Relaxed structures: BaMoPO6

In BaMoPO6, every Mo atom was replaced by Cr or W. Each began in the structure of BaMoPO6, and the atoms and the lattice relaxed within its symmetry.

BaMoPO6 (P312), spin-polarized, relaxed in N12 (VASP):
{"group": "P312", "cell": {"a": 4.977, "c": 5.624}, "sites": [["Ba", "1a", 0, 0, 0], ["Mo", "1d", "1/3", "2/3", 0.5], ["O", "6l", 0.4131, 0.0358, 0.6776], ["P", "1f", "2/3", "1/3", 0.5]]}

BaMoPO6 (P312), spin-polarized, relaxed in vdW-DF-cx (SIESTA):
{"group": "P312", "cell": {"a": 5.034, "c": 5.63}, "sites": [["Ba", "1a", 0, 0, 0], ["Mo", "1d", "1/3", "2/3", 0.5], ["O", "6l", 0.4138, 0.0316, 0.6837], ["P", "1f", "2/3", "1/3", 0.5]]}

BaCrPO6 (P312), spin-polarized, relaxed in PBEsol (VASP):
{"group": "P312", "cell": {"a": 4.806, "c": 5.669}, "sites": [["Ba", "1a", 0, 0, 0], ["Cr", "1d", "1/3", "2/3", 0.5], ["O", "6l", 0.4093, 0.0211, 0.6776], ["P", "1f", "2/3", "1/3", 0.5]]}

BaCrPO6 (P312), spin-polarized, relaxed in vdW-DF-cx (SIESTA):
{"group": "P312", "cell": {"a": 4.831, "c": 5.697}, "sites": [["Ba", "1a", 0, 0, 0], ["Cr", "1d", "1/3", "2/3", 0.5], ["O", "6l", 0.4093, 0.0181, 0.6793], ["P", "1f", "2/3", "1/3", 0.5]]}

BaWPO6 (P312), relaxed in PBEsol (VASP):
{"group": "P312", "cell": {"a": 5.025, "c": 5.614}, "sites": [["Ba", "1a", 0, 0, 0], ["O", "6l", 0.4115, 0.0327, 0.6812], ["P", "1f", "2/3", "1/3", 0.5], ["W", "1d", "1/3", "2/3", 0.5]]}

BaWPO6 (P312), relaxed in N12 (VASP):
{"group": "P312", "cell": {"a": 4.996, "c": 5.627}, "sites": [["Ba", "1a", 0, 0, 0], ["O", "6l", 0.4117, 0.0347, 0.6775], ["P", "1f", "2/3", "1/3", 0.5], ["W", "1d", "1/3", "2/3", 0.5]]}

BaWPO6 (P312), relaxed in vdW-DF-cx (SIESTA):
{"group": "P312", "cell": {"a": 5.056, "c": 5.632}, "sites": [["Ba", "1a", 0, 0, 0], ["O", "6l", 0.4127, 0.0288, 0.6844], ["P", "1f", "2/3", "1/3", 0.5], ["W", "1d", "1/3", "2/3", 0.5]]}

BaCrPO6 (P312), held on the lattice of BaMoPO6, spin-polarized, relaxed in r2SCAN (VASP):
{"group": "P312", "cell": {"a": 5.009, "c": 5.664}, "sites": [["Ba", "1a", 0, 0, 0], ["Cr", "1d", "1/3", "2/3", 0.5], ["O", "6l", 0.4188, 0.0243, 0.6772], ["P", "1f", "2/3", "1/3", 0.5]]}

BaCrPO6 (P312), held on the lattice of BaMoPO6, spin-polarized, relaxed in PBEsol (VASP):
{"group": "P312", "cell": {"a": 5.003, "c": 5.61}, "sites": [["Ba", "1a", 0, 0, 0], ["Cr", "1d", "1/3", "2/3", 0.5], ["O", "6l", 0.4174, 0.0217, 0.6791], ["P", "1f", "2/3", "1/3", 0.5]]}

BaCrPO6 (P312), held on the lattice of BaMoPO6, spin-polarized, relaxed in vdW-DF-cx (SIESTA):
{"group": "P312", "cell": {"a": 5.035, "c": 5.628}, "sites": [["Ba", "1a", 0, 0, 0], ["Cr", "1d", "1/3", "2/3", 0.5], ["O", "6l", 0.4182, 0.0179, 0.6819], ["P", "1f", "2/3", "1/3", 0.5]]}
